Relaxed structures: PdCu3

In PdCu3, every Pd atom was replaced by Li or Ag. Each began in the structure of PdCu3, and the atoms and the lattice relaxed within its symmetry.

PdCu3 (Pm-3m), relaxed in optB86b-vdW (VASP):
{"group": "Pm-3m", "cell": {"a": 3.689}, "sites": [["Cu", "3c", 0, 0.5, 0.5], ["Pd", "1a", 0, 0, 0]]}

PdCu3 (Pm-3m), relaxed in r2SCAN+SOC (our DFT code):
{"group": "Pm-3m", "cell": {"a": 3.672}, "sites": [["Cu", "3c", 0, 0.5, 0.5], ["Pd", "1a", 0, 0, 0]]}

PdCu3 (Pm-3m), relaxed in HSE12s (our DFT code):
{"group": "Pm-3m", "cell": {"a": 3.723}, "sites": [["Cu", "3c", 0, 0.5, 0.5], ["Pd", "1a", 0, 0, 0]]}

LiCu3 (Pm-3m), relaxed in r2SCAN (our DFT code):
{"group": "Pm-3m", "cell": {"a": 3.586}, "sites": [["Cu", "3c", 0, 0.5, 0.5], ["Li", "1a", 0, 0, 0]]}

LiCu3 (Pm-3m), relaxed in PBEsol (our DFT code):
{"group": "Pm-3m", "cell": {"a": 3.57}, "sites": [["Cu", "3c", 0, 0.5, 0.5], ["Li", "1a", 0, 0, 0]]}

LiCu3 (Pm-3m), relaxed in optB86b-vdW (VASP):
{"group": "Pm-3m", "cell": {"a": 3.616}, "sites": [["Cu", "3c", 0, 0.5, 0.5], ["Li", "1a", 0, 0, 0]]}

LiCu3 (Pm-3m), relaxed in r2SCAN+SOC (our DFT code):
{"group": "Pm-3m", "cell": {"a": 3.585}, "sites": [["Cu", "3c", 0, 0.5, 0.5], ["Li", "1a", 0, 0, 0]]}

LiCu3 (Pm-3m), relaxed in HSE06 (our DFT code):
{"group": "Pm-3m", "cell": {"a": 3.653}, "sites": [["Cu", "3c", 0, 0.5, 0.5], ["Li", "1a", 0, 0, 0]]}

LiCu3 (Pm-3m), relaxed in HSE12s (our DFT code):
{"group": "Pm-3m", "cell": {"a": 3.677}, "sites": [["Cu", "3c", 0, 0.5, 0.5], ["Li", "1a", 0, 0, 0]]}

LiCu3 (Pm-3m), relaxed in LDA (SIESTA):
{"group": "Pm-3m", "cell": {"a": 3.508}, "sites": [["Cu", "3c", 0, 0.5, 0.5], ["Li", "1a", 0, 0, 0]]}

AgCu3 (Pm-3m), relaxed in PBEsol (our DFT code):
{"group": "Pm-3m", "cell": {"a": 3.704}, "sites": [["Ag", "1a", 0, 0, 0], ["Cu", "3c", 0, 0.5, 0.5]]}

AgCu3 (Pm-3m), relaxed in optB86b-vdW (VASP):
{"group": "Pm-3m", "cell": {"a": 3.743}, "sites": [["Ag", "1a", 0, 0, 0], ["Cu", "3c", 0, 0.5, 0.5]]}

AgCu3 (Pm-3m), relaxed in r2SCAN+SOC (our DFT code):
{"group": "Pm-3m", "cell": {"a": 3.726}, "sites": [["Ag", "1a", 0, 0, 0], ["Cu", "3c", 0, 0.5, 0.5]]}

AgCu3 (Pm-3m), relaxed in HSE06 (our DFT code):
{"group": "Pm-3m", "cell": {"a": 3.78}, "sites": [["Ag", "1a", 0, 0, 0], ["Cu", "3c", 0, 0.5, 0.5]]}

AgCu3 (Pm-3m), relaxed in HSE12s (our DFT code):
{"group": "Pm-3m", "cell": {"a": 3.795}, "sites": [["Ag", "1a", 0, 0, 0], ["Cu", "3c", 0, 0.5, 0.5]]}

AgCu3 (Pm-3m), held on the lattice of PdCu3, relaxed in r2SCAN (our DFT code):
{"group": "Pm-3m", "cell": {"a": 3.672}, "sites": [["Ag", "1a", 0, 0, 0], ["Cu", "3c", 0, 0.5, 0.5]]}

AgCu3 (Pm-3m), held on the lattice of PdCu3, relaxed in PBEsol (our DFT code):
{"group": "Pm-3m", "cell": {"a": 3.654}, "sites": [["Ag", "1a", 0, 0, 0], ["Cu", "3c", 0, 0.5, 0.5]]}

AgCu3 (Pm-3m), held on the lattice of PdCu3, relaxed in optB86b-vdW (VASP):
{"group": "Pm-3m", "cell": {"a": 3.689}, "sites": [["Ag", "1a", 0, 0, 0], ["Cu", "3c", 0, 0.5, 0.5]]}

AgCu3 (Pm-3m), held on the lattice of PdCu3, relaxed in OFR2 (VASP):
{"group": "Pm-3m", "cell": {"a": 3.657}, "sites": [["Ag", "1a", 0, 0, 0], ["Cu", "3c", 0, 0.5, 0.5]]}

AgCu3 (Pm-3m), held on the lattice of PdCu3, relaxed in r2SCAN+SOC (our DFT code):
{"group": "Pm-3m", "cell": {"a": 3.672}, "sites": [["Ag", "1a", 0, 0, 0], ["Cu", "3c", 0, 0.5, 0.5]]}

AgCu3 (Pm-3m), held on the lattice of PdCu3, relaxed in HSE06 (our DFT code):
{"group": "Pm-3m", "cell": {"a": 3.713}, "sites": [["Ag", "1a", 0, 0, 0], ["Cu", "3c", 0, 0.5, 0.5]]}

AgCu3 (Pm-3m), held on the lattice of PdCu3, relaxed in HSE12s (our DFT code):
{"group": "Pm-3m", "cell": {"a": 3.723}, "sites": [["Ag", "1a", 0, 0, 0], ["Cu", "3c", 0, 0.5, 0.5]]}
